Relaxed structures: Pb2Sn3HgTe6

One point defect at a time was put into Pb2Sn3HgTe6: Sn vacancy (site 1 of 2); Te vacancy (next to 2 Hg, 1 Pb and 3 Sn); Sn-on-Te antisite (next to 2 Hg, 1 Pb and 3 Sn). The perfect cell has 36 atoms. Its lattice was held, and the atoms relaxed.

Pb2Sn3HgTe6 (P-1), relaxed in r2SCAN (our DFT code):
{"group": "P-1", "cell": {"a": 4.516, "b": 8.927, "c": 10.183, "alpha": 77.35, "beta": 77.19, "gamma": 90.0}, "sites": [["Hg", "1a", 0, 0, 0], ["Pb", "2i", 0.3352, 0.6667, 0.3302], ["Sn", "1c", 0, 0.5, 0], ["Sn", "2i", 0.3305, 0.1631, 0.3389], ["Te", "2i", 0.1632, 0.5886, 0.6733], ["Te", "2i", 0.1698, 0.0803, 0.66], ["Te", "2i", 0.4988, 0.2466, 0.0004]]}

Pb2Sn3HgTe6 (P-1), relaxed in PBEsol (our DFT code):
{"group": "P-1", "cell": {"a": 4.466, "b": 8.799, "c": 10.015, "alpha": 102.61, "beta": 102.88, "gamma": 90.0}, "sites": [["Hg", "1a", 0, 0, 0], ["Pb", "2i", 0.3341, 0.6669, 0.6691], ["Sn", "1c", 0, 0.5, 0], ["Sn", "2i", 0.3307, 0.1635, 0.6617], ["Te", "2i", 0.1641, 0.5888, 0.3278], ["Te", "2i", 0.1679, 0.0788, 0.3351], ["Te", "2i", 0.4999, 0.2446, 0.9976]]}

Pb2Sn3HgTe6 (P-1), relaxed in LDA (CP2K):
{"group": "P-1", "cell": {"a": 4.419, "b": 8.739, "c": 9.924, "alpha": 102.59, "beta": 102.87, "gamma": 90.0}, "sites": [["Hg", "1a", 0, 0, 0], ["Pb", "2i", 0.3344, 0.6666, 0.6693], ["Sn", "1c", 0, 0.5, 0], ["Sn", "2i", 0.3304, 0.1636, 0.6609], ["Te", "2i", 0.1646, 0.5875, 0.3289], ["Te", "2i", 0.168, 0.0802, 0.3355], ["Te", "2i", 0.4991, 0.755, 0.001]]}

A neutral Sn vacancy (site 1 of 2) in Pb2Sn3HgTe6 (P-1), 36-atom cell, relaxed in r2SCAN (our DFT code):
{"group": "P-1", "cell": {"a": 10.004, "b": 10.183, "c": 12.699, "alpha": 90.21, "beta": 107.83, "gamma": 107.19}, "sites": [["Hg", "1f", 0.5, 0, 0.5], ["Hg", "2i", 0.1634, 0.9877, 0.1668], ["Pb", "2i", 0.0553, 0.6703, 0.3888], ["Pb", "2i", 0.2842, 0.3477, 0.946], ["Pb", "2i", 0.3915, 0.6704, 0.7251], ["Sn", "2i", 0.058, 0.6735, 0.891], ["Sn", "2i", 0.155, 0.0001, 0.6653], ["Sn", "2i", 0.281, 0.3394, 0.4445], ["Sn", "2i", 0.3814, 0.6574, 0.2205], ["Te", "2i", 0.0546, 0.6736, 0.6422], ["Te", "2i", 0.0546, 0.6539, 0.1359], ["Te", "2i", 0.1311, 0.0017, 0.9073], ["Te", "2i", 0.1563, 0.9996, 0.4202], ["Te", "2i", 0.2775, 0.3434, 0.1969], ["Te", "2i", 0.2833, 0.3286, 0.6922], ["Te", "2i", 0.3872, 0.6546, 0.4702], ["Te", "2i", 0.3884, 0.6816, 0.9768], ["Te", "2i", 0.469, 0.9992, 0.272]]}

A neutral Sn vacancy (site 1 of 2) in Pb2Sn3HgTe6 (P-1), 36-atom cell, relaxed in PBEsol (our DFT code):
{"group": "P-1", "cell": {"a": 9.868, "b": 10.015, "c": 12.538, "alpha": 90.32, "beta": 107.67, "gamma": 107.19}, "sites": [["Hg", "1f", 0.5, 0, 0.5], ["Hg", "2i", 0.1611, 0.9892, 0.1645], ["Pb", "2i", 0.0558, 0.6697, 0.389], ["Pb", "2i", 0.2845, 0.3486, 0.9464], ["Pb", "2i", 0.3916, 0.6718, 0.7261], ["Sn", "2i", 0.0592, 0.6747, 0.8916], ["Sn", "2i", 0.1631, 0.0009, 0.6662], ["Sn", "2i", 0.2805, 0.3374, 0.4442], ["Sn", "2i", 0.3825, 0.6575, 0.2219], ["Te", "2i", 0.0542, 0.6729, 0.6425], ["Te", "2i", 0.056, 0.6573, 0.1365], ["Te", "2i", 0.1418, 0.0028, 0.9116], ["Te", "2i", 0.1595, 0.0018, 0.4161], ["Te", "2i", 0.2751, 0.3355, 0.1965], ["Te", "2i", 0.2834, 0.3297, 0.6922], ["Te", "2i", 0.3886, 0.6579, 0.4711], ["Te", "2i", 0.3898, 0.6848, 0.9781], ["Te", "2i", 0.4775, 0.9954, 0.272]]}

A neutral Sn vacancy (site 1 of 2) in Pb2Sn3HgTe6 (P-1), 36-atom cell, relaxed in LDA (CP2K):
{"group": "P-1", "cell": {"a": 9.793, "b": 9.924, "c": 12.429, "alpha": 90.29, "beta": 107.85, "gamma": 107.16}, "sites": [["Hg", "1f", 0.5, 0, 0.5], ["Hg", "2i", 0.1585, 0.9913, 0.1647], ["Pb", "2i", 0.0559, 0.67, 0.3892], ["Pb", "2i", 0.2845, 0.3517, 0.9461], ["Pb", "2i", 0.3919, 0.6723, 0.7256], ["Sn", "2i", 0.0596, 0.6741, 0.8916], ["Sn", "2i", 0.1641, 0.0011, 0.6672], ["Sn", "2i", 0.2801, 0.3386, 0.4443], ["Sn", "2i", 0.3829, 0.6571, 0.2218], ["Te", "2i", 0.0553, 0.6719, 0.642], ["Te", "2i", 0.0558, 0.6588, 0.1373], ["Te", "2i", 0.1481, 0.003, 0.9138], ["Te", "2i", 0.1602, 0.0006, 0.4157], ["Te", "2i", 0.2757, 0.3348, 0.1957], ["Te", "2i", 0.2824, 0.3307, 0.6928], ["Te", "2i", 0.3882, 0.6589, 0.4712], ["Te", "2i", 0.3913, 0.6842, 0.9771], ["Te", "2i", 0.4796, 0.9967, 0.2697]]}

A neutral Te vacancy (next to 2 Hg, 1 Pb and 3 Sn) in Pb2Sn3HgTe6 (P-1), 36-atom cell, relaxed in r2SCAN (our DFT code):
35
Lattice="2.0052 4.516 -8.699 -9.9298 -2.258 0.0002 -2.0052 9.0321 8.699" pbc="T T T"
Te -8.396 4.455 -6.575
Pb -5.271 4.463 -5.845
Te -2.051 4.41 -5.179
Sn -8.904 2.328 -4.327
Te -5.812 2.15 -3.652
Te -5.819 6.679 -3.635
Pb -2.595 2.197 -2.956
Pb -2.598 6.704 -2.957
Te -9.392 -0.059 -2.183
Te -9.377 4.299 -2.247
Sn -6.238 -0.042 -1.487
Sn -6.239 4.455 -1.49
Sn -6.075 8.919 -1.441
Te -3.208 -0.116 -0.762
Te -3.185 4.397 -0.752
Te -3.121 8.923 -0.737
Hg -0.087 0.117 -0.116
Hg -0.066 4.566 -0.021
Te -6.692 2.148 0.632
Te -6.756 6.668 0.6
Te -6.595 11.197 0.659
Sn -3.763 6.681 1.339
Sn -3.694 2.19 1.364
Sn -3.709 11.212 1.359
Hg -0.556 11.456 1.909
Te -0.528 6.654 2.11
Pb -7.371 4.447 2.802
Pb -7.233 8.924 2.858
Te -4.078 4.402 3.52
Te -4.207 8.92 3.495
Sn -1.001 4.571 4.227
Sn -10.843 6.654 4.446
Te -7.85 6.672 5.048
Pb -4.54 6.669 5.784
Te -11.374 4.588 6.443

A neutral Te vacancy (next to 2 Hg, 1 Pb and 3 Sn) in Pb2Sn3HgTe6 (P-1), 36-atom cell, relaxed in PBEsol (our DFT code):
35
Lattice="1.971 4.4655 -8.5757 -9.763 -2.2328 -0.0004 -1.971 8.931 8.5757" pbc="T T T"
Pb -5.177 4.413 -5.765
Te -2.023 4.369 -5.11
Sn -8.75 2.3 -4.255
Te -5.709 2.139 -3.602
Te -5.737 6.621 -3.589
Pb -2.545 2.161 -2.905
Pb -2.56 6.618 -2.913
Te -9.215 4.303 -2.203
Te -9.226 -0.038 -2.134
Sn -6.119 -0.057 -1.475
Sn -6.128 4.396 -1.474
Sn -6.002 8.826 -1.432
Te -3.107 -0.104 -0.733
Te -3.092 4.364 -0.728
Te -3.039 8.832 -0.714
Hg -0.006 4.465 -0.027
Te -6.624 2.139 0.609
Te -6.688 6.609 0.577
Te -6.527 11.082 0.642
Sn -3.613 2.154 1.35
Sn -3.692 6.604 1.325
Sn -3.613 11.063 1.336
Hg -0.58 11.336 1.981
Te -0.483 2.174 2.067
Te -0.555 6.601 2.054
Pb -7.245 4.399 2.756
Pb -7.162 8.814 2.789
Te -4.042 4.364 3.467
Te -4.114 8.836 3.452
Sn -0.989 4.493 4.18
Sn -10.708 6.578 4.31
Te -7.704 6.611 4.98
Pb -4.493 6.585 5.697
Te -11.165 4.529 6.358
Hg -1.962 8.973 8.475

A neutral Te vacancy (next to 2 Hg, 1 Pb and 3 Sn) in Pb2Sn3HgTe6 (P-1), 36-atom cell, relaxed in LDA (CP2K):
35
Lattice="1.954 4.4193 -8.5177 -9.6744 -2.2097 0.0006 -1.954 8.8386 8.5177" pbc="T T T"
Pb -5.133 4.372 -5.728
Te -2.024 4.323 -5.07
Sn -8.676 2.256 -4.217
Te -5.654 2.117 -3.59
Te -5.675 6.551 -3.582
Pb -2.52 2.148 -2.883
Pb -2.538 6.561 -2.9
Te -9.148 4.263 -2.197
Te -9.163 -0.057 -2.107
Sn -6.048 -0.052 -1.463
Sn -6.069 4.362 -1.467
Sn -5.923 8.749 -1.427
Te -3.07 -0.1 -0.742
Te -3.065 4.325 -0.741
Te -2.997 8.741 -0.728
Hg 0.002 4.41 -0.026
Hg -9.629 11.015 -0.039
Te -6.569 2.117 0.613
Te -6.642 6.547 0.576
Te -6.459 10.964 0.647
Sn -3.581 2.142 1.34
Sn -3.686 6.546 1.319
Sn -3.551 10.964 1.346
Te -0.536 6.547 2.026
Hg -0.554 11.179 2.004
Te -0.474 2.145 2.055
Pb -7.183 4.364 2.737
Pb -7.123 8.741 2.773
Te -4.019 4.324 3.449
Te -4.1 8.749 3.431
Sn -0.978 4.455 4.126
Sn -10.62 6.522 4.291
Te -7.635 6.547 4.925
Pb -4.448 6.532 5.658
Te -11.082 4.455 6.304

A neutral Sn-on-Te antisite (next to 2 Hg, 1 Pb and 3 Sn) in Pb2Sn3HgTe6 (P-1), 36-atom cell, relaxed in r2SCAN (our DFT code):
36
Lattice="2.0052 4.516 -8.699 -9.9298 -2.258 0.0002 -2.0052 9.0321 8.699" pbc="T T T"
Te 1.447 6.753 -6.421
Pb -5.294 4.522 -5.783
Te -2.109 4.476 -5.12
Sn -8.889 2.429 -4.31
Te -5.89 2.226 -3.567
Te -5.875 6.754 -3.573
Pb -2.593 2.251 -2.887
Pb -2.611 6.779 -2.898
Te 0.484 6.817 -2.123
Te 0.422 2.084 -1.956
Sn -6.277 -0.015 -1.415
Sn -6.208 4.524 -1.4
Sn -6.218 9.016 -1.418
Te -3.318 -0.028 -0.711
Te -3.198 4.494 -0.686
Te -3.255 9.033 -0.72
Hg -9.781 2.293 -0.12
Hg -9.905 11.244 0.044
Hg -9.94 6.957 0.2
Te -6.744 2.238 0.711
Te -6.704 6.755 0.693
Te -6.557 11.252 0.767
Sn -3.663 2.246 1.427
Sn -3.692 6.754 1.405
Sn -3.588 11.315 1.423
Sn -0.505 11.47 1.928
Te -0.515 6.673 2.119
Pb -7.326 4.502 2.888
Pb -7.331 9.024 2.915
Te -4.141 9.053 3.541
Te -4.109 4.498 3.574
Sn -1.002 4.544 4.292
Sn -10.916 6.684 4.318
Te -7.91 6.772 5.109
Pb -4.604 6.772 5.778
Te -1.496 6.836 6.33

A neutral Sn-on-Te antisite (next to 2 Hg, 1 Pb and 3 Sn) in Pb2Sn3HgTe6 (P-1), 36-atom cell, relaxed in PBEsol (our DFT code):
36
Lattice="1.971 4.4655 -8.5757 -9.763 -2.2328 -0.0004 -1.971 8.931 8.5757" pbc="T T T"
Te 1.431 6.684 -6.369
Pb -5.219 4.467 -5.709
Te -2.047 4.44 -5.051
Sn -8.766 2.267 -4.251
Te -5.765 2.208 -3.523
Te -5.761 6.688 -3.527
Pb -2.575 6.692 -2.862
Pb -2.568 2.226 -2.849
Te -9.26 4.497 -2.077
Te -9.293 -0.093 -1.994
Sn -6.141 -0.003 -1.393
Sn -6.126 4.459 -1.401
Sn -6.123 8.917 -1.41
Te -3.167 -0.015 -0.678
Te -3.099 4.452 -0.672
Te -3.15 8.93 -0.698
Hg -9.739 2.228 0.002
Hg -9.755 6.816 0.072
Hg -9.701 11.133 0.072
Te -6.663 2.226 0.681
Te -6.624 6.685 0.666
Te -6.532 11.138 0.723
Sn -3.625 2.224 1.408
Sn -3.624 6.684 1.39
Sn -3.555 11.166 1.401
Sn -0.522 11.238 1.919
Te -0.522 6.662 2.105
Pb -7.206 4.463 2.85
Pb -7.216 8.911 2.853
Te -4.034 4.457 3.526
Te -4.068 8.943 3.497
Sn -10.735 6.715 4.243
Sn -0.997 4.487 4.263
Te -7.744 6.702 5.043
Pb -4.545 6.7 5.712
Te -11.213 4.551 6.316

A neutral Sn-on-Te antisite (next to 2 Hg, 1 Pb and 3 Sn) in Pb2Sn3HgTe6 (P-1), 36-atom cell, relaxed in LDA (CP2K):
36
Lattice="1.954 4.4193 -8.5177 -9.6744 -2.2097 0.0006 -1.954 8.8386 8.5177" pbc="T T T"
Te 1.435 6.617 -6.336
Pb -5.165 4.422 -5.668
Te -2.043 4.398 -5.002
Sn -8.675 2.215 -4.246
Te -5.703 2.188 -3.508
Te -5.695 6.621 -3.514
Pb -2.535 2.205 -2.831
Pb -2.543 6.629 -2.841
Te -9.191 4.451 -2.062
Te 0.454 2.125 -1.99
Sn -6.071 -0.005 -1.384
Sn -6.068 4.421 -1.389
Sn -6.061 8.834 -1.399
Te -3.131 -0.015 -0.685
Te -3.076 4.408 -0.681
Te -3.119 8.842 -0.706
Hg -9.655 2.205 0.006
Hg -9.672 6.733 0.058
Hg -9.621 10.996 0.085
Te -6.601 2.203 0.687
Te -6.565 6.622 0.676
Te -6.489 11.027 0.721
Sn -3.594 2.204 1.4
Sn -3.597 6.622 1.385
Sn -3.504 11.052 1.409
Sn -0.508 11.093 1.93
Te -0.503 6.596 2.095
Pb -7.139 4.42 2.833
Pb -7.181 8.834 2.832
Te -4.006 4.413 3.511
Te -4.044 8.851 3.483
Sn -0.981 4.438 4.237
Sn -0.973 8.863 4.215
Te -7.664 6.636 4.992
Pb -4.501 6.633 5.67
Te -1.455 6.703 6.287
